Relaxed structures: SiC

A uniaxial stress strained SiC along [110]. Positive strain is tensile. The atoms and the rest of the lattice relaxed, so that the only stress is the imposed one.

SiC (F-43m), +1.2% uniaxial strain along [110], relaxed in r2SCAN (VASP):
{"group": "Imm2", "cell": {"a": 3.082, "b": 3.117, "c": 4.337}, "sites": [["C", "2a", 0, 0, 0.9995], ["Si", "2b", 0, 0.5, 0.7505]]}

SiC (F-43m), +2.4% uniaxial strain along [110], relaxed in r2SCAN (VASP):
{"group": "Imm2", "cell": {"a": 3.084, "b": 3.153, "c": 4.319}, "sites": [["C", "2a", 0, 0, 0.9991], ["Si", "2b", 0, 0.5, 0.7509]]}

SiC (F-43m), +3.6% uniaxial strain along [110], relaxed in r2SCAN (VASP):
{"group": "Imm2", "cell": {"a": 3.087, "b": 3.19, "c": 4.3}, "sites": [["C", "2a", 0, 0, 0.9987], ["Si", "2b", 0, 0.5, 0.7513]]}

SiC (F-43m), +3.6% uniaxial strain along [110], other dimensions held, relaxed in r2SCAN (VASP):
{"group": "Imm2", "cell": {"a": 3.08, "b": 3.19, "c": 4.355}, "sites": [["C", "2a", 0, 0, 0.9987], ["Si", "2b", 0, 0.5, 0.7513]]}
